Relaxed structures: In3N2P

In In3N2P, one In atom in 12 (site 3 of 3) was replaced by Ti, Ga or Pb. All runs used one cell of 24 atoms, in which the atoms and the lattice relaxed.

In3N2P (Cmc21), relaxed in PBEsol:
{"group": "Cmc2_1", "cell": {"a": 3.726, "b": 19.551, "c": 6.044}, "sites": [["In", "4a", 0, 0.1262, 0.4819], ["In", "4a", 0, 0.2248, 0.9808], ["In", "4a", 0, 0.4282, 0.5348], ["N", "4a", 0, 0.1236, 0.1243], ["N", "4a", 0, 0.2294, 0.6132], ["P", "4a", 0, 0.4445, 0.125]]}

In3N2P (Cmc21), relaxed in HSE06:
{"group": "Cmc2_1", "cell": {"a": 3.73, "b": 19.583, "c": 6.048}, "sites": [["In", "4a", 0, 0.1263, 0.4814], ["In", "4a", 0, 0.2246, 0.9816], ["In", "4a", 0, 0.4284, 0.5349], ["N", "4a", 0, 0.1235, 0.1242], ["N", "4a", 0, 0.2292, 0.6131], ["P", "4a", 0, 0.4442, 0.1249]]}

Ti substituting for In (site 3 of 3) in In3N2P (Cmc21), 1 in 12, spin-polarized, relaxed in PBEsol:
24
Lattice="-3.6848 0.0006 5.9464 -3.6856 0.0002 -5.9469 -1.8417 -9.8167 0.0001" pbc="T T T"
In -5.527 -7.354 -3.087
In -3.674 -4.424 -3.087
In -5.527 -1.413 -2.944
Ti -1.843 -1.527 -2.386
P -3.693 -8.878 -2.349
N -5.526 -5.326 -2.314
N -3.612 -2.381 -2.281
P -7.362 -8.798 -2.24
In -5.538 -5.401 -0.11
In -1.833 -5.362 -0.11
In -7.228 -2.435 -0.072
In -3.826 -2.446 -0.07
In -3.681 -8.312 0.096
In -7.373 -8.463 0.231
P -1.843 -1.036 0.477
N -5.538 -7.383 0.714
N -1.83 -7.361 0.704
N -7.364 -4.451 0.661
N -3.692 -4.466 0.656
P -5.525 -1.038 1.148
In -5.527 -7.376 2.872
In -3.696 -4.427 2.855
N -5.529 -5.351 3.636
N -3.758 -2.383 3.664

Ti substituting for In (site 3 of 3) in In3N2P (Cmc21), 1 in 12, spin-polarized, relaxed in r2SCAN:
24
Lattice="-3.715 0.0056 6.0046 -3.7158 -0.0041 -6.0051 -1.8557 -9.7844 -0.0076" pbc="T T T"
In -5.565 -7.322 -3.125
In -3.706 -4.387 -3.131
In -5.571 -1.372 -2.909
Ti -1.857 -1.523 -2.53
P -3.721 -8.812 -2.35
N -5.57 -5.285 -2.344
N -3.656 -2.354 -2.293
P -7.426 -8.71 -2.243
In -5.579 -5.393 -0.121
In -1.85 -5.368 -0.122
In -7.337 -2.44 -0.096
In -3.807 -2.446 -0.093
In -3.712 -8.334 0.115
In -7.432 -8.441 0.243
P -1.857 -1.075 0.596
N -5.574 -7.373 0.723
N -1.854 -7.359 0.719
N -7.426 -4.462 0.66
N -3.718 -4.471 0.657
P -5.571 -1.096 1.057
In -5.58 -7.332 2.887
In -3.722 -4.388 2.87
N -5.575 -5.3 3.664
N -3.772 -2.352 3.71

Ti substituting for In (site 3 of 3) in In3N2P (Cmc21), 1 in 12, spin-polarized, relaxed in HSE06:
24
Lattice="-3.7094 0.0021 5.9825 -3.7097 -0.0017 -5.9827 -1.8543 -9.7633 -0.0026" pbc="T T T"
In -5.555 -7.311 -3.11
In -3.707 -4.37 -3.116
In -5.564 -1.367 -2.89
Ti -1.855 -1.548 -2.507
P -3.711 -8.781 -2.342
N -5.563 -5.28 -2.337
N -3.686 -2.358 -2.277
P -7.418 -8.685 -2.231
In -5.571 -5.383 -0.119
In -1.848 -5.358 -0.119
In -7.325 -2.431 -0.094
In -3.804 -2.435 -0.093
In -3.706 -8.318 0.114
In -7.421 -8.429 0.251
P -1.855 -1.071 0.602
N -5.563 -7.355 0.721
N -1.854 -7.341 0.717
N -7.415 -4.452 0.658
N -3.713 -4.459 0.654
P -5.564 -1.099 1.042
In -5.573 -7.313 2.878
In -3.712 -4.372 2.862
N -5.565 -5.282 3.648
N -3.733 -2.359 3.704

Ga substituting for In (site 3 of 3) in In3N2P (Cmc21), 1 in 12, relaxed in PBEsol:
24
Lattice="-3.6827 0.0187 6.0326 -3.683 -0.019 -6.0328 -1.8418 -9.6909 -0.0304" pbc="T T T"
N -5.532 -7.318 -5.295
In -3.662 -4.329 -3.164
In -5.511 -7.262 -3.138
In -5.523 -1.372 -2.806
N -5.517 -5.225 -2.359
P -3.69 -8.78 -2.338
N -3.563 -2.331 -2.305
P -7.356 -8.619 -2.219
In -5.527 -5.323 -0.137
In -1.839 -5.334 -0.139
In -7.384 -2.409 -0.145
In -3.666 -2.414 -0.142
In -3.682 -8.301 0.128
In -7.367 -8.346 0.246
N -5.517 -7.296 0.729
N -7.37 -4.421 0.656
N -3.68 -4.425 0.658
P -1.843 -1.049 0.779
P -5.524 -1.123 0.878
In -5.535 -7.281 2.889
In -3.705 -4.324 2.871
Ga -5.525 -1.44 3.204
N -5.533 -5.265 3.676
N -3.803 -2.317 3.725

Ga substituting for In (site 3 of 3) in In3N2P (Cmc21), 1 in 12, relaxed in r2SCAN:
24
Lattice="-3.7001 0.0194 6.0559 -3.7004 -0.0199 -6.0561 -1.8508 -9.7067 -0.0318" pbc="T T T"
N -5.558 -7.338 -5.316
In -5.535 -7.272 -3.153
In -3.678 -4.331 -3.176
In -5.549 -1.366 -2.812
N -5.543 -5.228 -2.37
P -3.708 -8.784 -2.343
N -3.575 -2.328 -2.314
P -7.391 -8.62 -2.229
In -5.553 -5.337 -0.137
In -1.848 -5.348 -0.139
In -7.423 -2.416 -0.148
In -3.68 -2.42 -0.145
In -3.7 -8.324 0.134
In -7.402 -8.366 0.245
N -5.543 -7.315 0.731
N -7.405 -4.433 0.656
N -3.697 -4.437 0.659
P -1.852 -1.065 0.789
P -5.551 -1.139 0.877
In -5.563 -7.291 2.896
In -3.725 -4.325 2.882
Ga -5.552 -1.433 3.21
N -5.56 -5.271 3.688
N -3.826 -2.313 3.739

Ga substituting for In (site 3 of 3) in In3N2P (Cmc21), 1 in 12, relaxed in HSE06:
24
Lattice="-3.6891 0.0186 6.0349 -3.6894 -0.0191 -6.0351 -1.8453 -9.7048 -0.0305" pbc="T T T"
N -5.541 -7.331 -5.298
In -3.668 -4.333 -3.16
In -5.52 -7.271 -3.142
In -5.533 -1.367 -2.807
N -5.526 -5.235 -2.361
P -3.696 -8.78 -2.334
N -3.573 -2.334 -2.305
P -7.37 -8.623 -2.225
In -5.537 -5.336 -0.132
In -1.843 -5.346 -0.134
In -7.398 -2.416 -0.145
In -3.672 -2.42 -0.143
In -3.688 -8.318 0.135
In -7.379 -8.358 0.243
N -5.527 -7.31 0.728
N -7.382 -4.427 0.655
N -3.687 -4.43 0.657
P -1.846 -1.061 0.779
P -5.534 -1.129 0.87
In -5.546 -7.288 2.887
In -3.712 -4.326 2.877
Ga -5.535 -1.441 3.205
N -5.543 -5.273 3.676
N -3.806 -2.32 3.727

Pb substituting for In (site 3 of 3) in In3N2P (Cmc21), 1 in 12, relaxed in PBEsol:
24
Lattice="-3.7656 -0.0085 6.0405 -3.7653 0.0066 -6.0403 -1.8851 -9.8467 0.0123" pbc="T T T"
In -5.68 -7.354 -3.131
In -3.781 -4.467 -3.12
In -5.649 -1.416 -2.818
P -7.539 -8.758 -2.267
P -3.759 -8.633 -2.258
N -5.658 -5.348 -2.328
N -3.847 -2.484 -2.252
In -5.645 -5.423 -0.11
In -1.888 -5.417 -0.106
In -7.524 -2.515 -0.077
In -3.776 -2.508 -0.083
In -7.531 -8.387 0.217
In -3.767 -8.435 0.236
N -1.891 -7.412 0.747
N -7.529 -4.539 0.695
N -3.77 -4.529 0.694
P -5.65 -1.062 0.685
P -1.884 -1.109 0.73
N -5.643 -7.413 0.752
In -5.617 -7.332 2.912
In -3.752 -4.452 2.918
Pb -5.65 -1.399 3.265
N -5.641 -5.315 3.713
N -3.688 -2.479 3.795

Pb substituting for In (site 3 of 3) in In3N2P (Cmc21), 1 in 12, relaxed in r2SCAN:
24
Lattice="-3.7822 -0.011 6.0673 -3.7817 0.0083 -6.067 -1.8946 -9.8736 0.0158" pbc="T T T"
In -5.703 -7.373 -3.148
In -3.801 -4.475 -3.13
In -5.676 -1.413 -2.832
P -7.572 -8.769 -2.277
P -3.773 -8.641 -2.265
N -5.684 -5.364 -2.338
N -3.879 -2.492 -2.257
In -5.671 -5.443 -0.109
In -1.896 -5.435 -0.104
In -7.553 -2.523 -0.079
In -3.798 -2.516 -0.085
In -3.784 -8.462 0.235
In -7.564 -8.419 0.216
N -7.563 -4.553 0.7
N -3.787 -4.543 0.697
P -5.676 -1.074 0.701
P -1.893 -1.123 0.734
N -5.668 -7.437 0.757
N -1.899 -7.435 0.751
In -5.643 -7.348 2.923
In -3.767 -4.462 2.934
Pb -5.676 -1.406 3.293
N -5.665 -5.326 3.73
N -3.692 -2.489 3.816

Pb substituting for In (site 3 of 3) in In3N2P (Cmc21), 1 in 12, relaxed in HSE06:
24
Lattice="-3.769 -0.0094 6.0477 -3.7685 0.0077 -6.0473 -1.8866 -9.8628 0.0139" pbc="T T T"
In -5.681 -7.365 -3.138
In -3.786 -4.468 -3.117
In -5.654 -1.42 -2.821
P -7.545 -8.766 -2.274
P -3.762 -8.647 -2.259
N -5.663 -5.363 -2.331
N -3.849 -2.484 -2.254
In -5.65 -5.435 -0.106
In -1.889 -5.429 -0.102
In -7.527 -2.518 -0.082
In -3.782 -2.512 -0.088
In -7.538 -8.406 0.211
In -3.771 -8.449 0.234
N -1.89 -7.425 0.747
N -7.536 -4.539 0.697
N -3.773 -4.531 0.695
P -5.655 -1.07 0.702
P -1.885 -1.116 0.731
N -5.649 -7.426 0.753
In -5.626 -7.342 2.912
In -3.754 -4.455 2.928
Pb -5.655 -1.403 3.277
N -5.645 -5.329 3.717
N -3.692 -2.481 3.799
